Relaxed structures: In2SnSTe2

In In2SnSTe2, every In atom was replaced by Li, Cu or Ag. Each began in the structure of In2SnSTe2, and the atoms and the lattice relaxed within its symmetry.

In2SnSTe2 (P3m1), relaxed in PBEsol (our DFT code):
{"group": "P3m1", "cell": {"a": 4.322, "c": 10.128}, "sites": [["In", "1a", 0, 0, 0.3367], ["In", "1c", "2/3", "1/3", 0.6914], ["S", "1a", 0, 0, 0.8359], ["Sn", "1b", "1/3", "2/3", 0.9714], ["Te", "1b", "1/3", "2/3", 0.5026], ["Te", "1c", "2/3", "1/3", 0.162]]}

In2SnSTe2 (P3m1), relaxed in r2SCAN (our DFT code):
{"group": "P3m1", "cell": {"a": 4.329, "c": 10.663}, "sites": [["In", "1a", 0, 0, 0.334], ["In", "1c", "2/3", "1/3", 0.6893], ["S", "1a", 0, 0, 0.8447], ["Sn", "1b", "1/3", "2/3", 0.9747], ["Te", "1b", "1/3", "2/3", 0.4886], ["Te", "1c", "2/3", "1/3", 0.1686]]}

In2SnSTe2 (P3m1), relaxed in r2SCAN-L (VASP) (doubtful: it relaxed to a cell whose proportions differ from the given one's by over 8%):
{"group": "P3m1", "cell": {"a": 4.317, "c": 10.947}, "sites": [["In", "1a", 0, 0, 0.3313], ["In", "1c", "2/3", "1/3", 0.6908], ["S", "1a", 0, 0, 0.8501], ["Sn", "1b", "1/3", "2/3", 0.9764], ["Te", "1b", "1/3", "2/3", 0.4813], ["Te", "1c", "2/3", "1/3", 0.17]]}

In2SnSTe2 (P3m1), relaxed in LDA (SIESTA):
{"group": "P3m1", "cell": {"a": 4.279, "c": 10.212}, "sites": [["In", "1a", 0, 0, 0.3376], ["In", "1c", "2/3", "1/3", 0.6886], ["S", "1a", 0, 0, 0.8331], ["Sn", "1b", "1/3", "2/3", 0.9745], ["Te", "1b", "1/3", "2/3", 0.5044], ["Te", "1c", "2/3", "1/3", 0.1619]]}

Li2SnSTe2 (P3m1), relaxed in PBEsol (our DFT code):
{"group": "P3m1", "cell": {"a": 3.871, "c": 10.542}, "sites": [["Li", "1a", 0, 0, 0.3429], ["Li", "1c", "2/3", "1/3", 0.6858], ["S", "1a", 0, 0, 0.8283], ["Sn", "1b", "1/3", "2/3", 0.9765], ["Te", "1b", "1/3", "2/3", 0.5074], ["Te", "1c", "2/3", "1/3", 0.1592]]}

Li2SnSTe2 (P3m1), relaxed in r2SCAN (our DFT code):
{"group": "P3m1", "cell": {"a": 3.966, "c": 10.593}, "sites": [["Li", "1a", 0, 0, 0.3519], ["Li", "1c", "2/3", "1/3", 0.676], ["S", "1a", 0, 0, 0.8355], ["Sn", "1b", "1/3", "2/3", 0.9779], ["Te", "1b", "1/3", "2/3", 0.5073], ["Te", "1c", "2/3", "1/3", 0.1513]]}

Li2SnSTe2 (P3m1), relaxed in r2SCAN-L (VASP):
{"group": "P3m1", "cell": {"a": 3.967, "c": 10.502}, "sites": [["Li", "1a", 0, 0, 0.3545], ["Li", "1c", "2/3", "1/3", 0.6765], ["S", "1a", 0, 0, 0.8317], ["Sn", "1b", "1/3", "2/3", 0.9769], ["Te", "1b", "1/3", "2/3", 0.5076], ["Te", "1c", "2/3", "1/3", 0.1528]]}

Li2SnSTe2 (P3m1), relaxed in LDA (SIESTA):
{"group": "P3m1", "cell": {"a": 3.815, "c": 10.603}, "sites": [["Li", "1a", 0, 0, 0.3421], ["Li", "1c", "2/3", "1/3", 0.6898], ["S", "1a", 0, 0, 0.8209], ["Sn", "1b", "1/3", "2/3", 0.973], ["Te", "1b", "1/3", "2/3", 0.5093], ["Te", "1c", "2/3", "1/3", 0.1649]]}

Cu2SnSTe2 (P3m1), unstable to distortion according to a learned potential, relaxed in r2SCAN (our DFT code):
{"group": "P3m1", "cell": {"a": 3.908, "c": 9.696}, "sites": [["Cu", "1a", 0, 0, 0.3464], ["Cu", "1c", "2/3", "1/3", 0.6752], ["S", "1a", 0, 0, 0.8049], ["Sn", "1b", "1/3", "2/3", 0.9757], ["Te", "1b", "1/3", "2/3", 0.5085], ["Te", "1c", "2/3", "1/3", 0.1893]]}

Cu2SnSTe2 (P3m1), unstable to distortion according to a learned potential, relaxed in r2SCAN-L (VASP):
{"group": "P3m1", "cell": {"a": 3.923, "c": 9.733}, "sites": [["Cu", "1a", 0, 0, 0.3467], ["Cu", "1c", "2/3", "1/3", 0.6751], ["S", "1a", 0, 0, 0.804], ["Sn", "1b", "1/3", "2/3", 0.9751], ["Te", "1b", "1/3", "2/3", 0.509], ["Te", "1c", "2/3", "1/3", 0.19]]}

Cu2SnSTe2 (P3m1), unstable to distortion according to a learned potential, relaxed in LDA (SIESTA):
{"group": "P3m1", "cell": {"a": 3.831, "c": 9.605}, "sites": [["Cu", "1a", 0, 0, 0.3484], ["Cu", "1c", "2/3", "1/3", 0.6846], ["S", "1a", 0, 0, 0.7906], ["Sn", "1b", "1/3", "2/3", 0.9717], ["Te", "1b", "1/3", "2/3", 0.5086], ["Te", "1c", "2/3", "1/3", 0.1962]]}

Ag2SnSTe2 (P3m1), relaxed in r2SCAN-L (VASP):
{"group": "P3m1", "cell": {"a": 4.083, "c": 10.237}, "sites": [["Ag", "1a", 0, 0, 0.341], ["Ag", "1c", "2/3", "1/3", 0.6795], ["S", "1a", 0, 0, 0.8285], ["Sn", "1b", "1/3", "2/3", 0.9774], ["Te", "1b", "1/3", "2/3", 0.5097], ["Te", "1c", "2/3", "1/3", 0.1639]]}

Ag2SnSTe2 (P3m1), relaxed in HSE06 (our DFT code):
{"group": "P3m1", "cell": {"a": 4.038, "c": 10.342}, "sites": [["Ag", "1a", 0, 0, 0.3404], ["Ag", "1c", "2/3", "1/3", 0.6762], ["S", "1a", 0, 0, 0.8356], ["Sn", "1b", "1/3", "2/3", 0.9793], ["Te", "1b", "1/3", "2/3", 0.5078], ["Te", "1c", "2/3", "1/3", 0.1607]]}

Ag2SnSTe2 (P3m1), relaxed in LDA (SIESTA):
{"group": "P3m1", "cell": {"a": 4.04, "c": 9.722}, "sites": [["Ag", "1a", 0, 0, 0.341], ["Ag", "1c", "2/3", "1/3", 0.6853], ["S", "1a", 0, 0, 0.8143], ["Sn", "1b", "1/3", "2/3", 0.9741], ["Te", "1b", "1/3", "2/3", 0.5105], ["Te", "1c", "2/3", "1/3", 0.1746]]}

Ag2SnSTe2 (P3m1), held on the lattice of In2SnSTe2, relaxed in PBEsol (our DFT code):
{"group": "P3m1", "cell": {"a": 4.325, "c": 10.118}, "sites": [["Ag", "1a", 0, 0, 0.3395], ["Ag", "1c", "2/3", "1/3", 0.6721], ["S", "1a", 0, 0, 0.8267], ["Sn", "1b", "1/3", "2/3", 0.9741], ["Te", "1b", "1/3", "2/3", 0.5083], ["Te", "1c", "2/3", "1/3", 0.1794]]}

Ag2SnSTe2 (P3m1), held on the lattice of In2SnSTe2, relaxed in r2SCAN (our DFT code) (doubtful: this method may have relaxed the cell to another structure than the given one):
{"group": "P3m1", "cell": {"a": 4.33, "c": 10.653}, "sites": [["Ag", "1a", 0, 0, 0.3317], ["Ag", "1c", "2/3", "1/3", 0.6253], ["S", "1a", 0, 0, 0.8718], ["Sn", "1b", "1/3", "2/3", 0.9933], ["Te", "1b", "1/3", "2/3", 0.5027], ["Te", "1c", "2/3", "1/3", 0.1753]]}

Ag2SnSTe2 (P3m1), held on the lattice of In2SnSTe2, relaxed in r2SCAN-L (VASP) (doubtful: it relaxed to a cell whose proportions differ from the given one's by over 8%):
{"group": "P3m1", "cell": {"a": 4.316, "c": 10.953}, "sites": [["Ag", "1a", 0, 0, 0.3291], ["Ag", "1c", "2/3", "1/3", 0.6184], ["S", "1a", 0, 0, 0.8804], ["Sn", "1b", "1/3", "2/3", 0.9977], ["Te", "1b", "1/3", "2/3", 0.4984], ["Te", "1c", "2/3", "1/3", 0.1761]]}

Ag2SnSTe2 (P3m1), held on the lattice of In2SnSTe2, relaxed in LDA (SIESTA):
{"group": "P3m1", "cell": {"a": 4.273, "c": 10.24}, "sites": [["Ag", "1a", 0, 0, 0.3411], ["Ag", "1c", "2/3", "1/3", 0.6801], ["S", "1a", 0, 0, 0.8149], ["Sn", "1b", "1/3", "2/3", 0.9699], ["Te", "1b", "1/3", "2/3", 0.5077], ["Te", "1c", "2/3", "1/3", 0.1863]]}
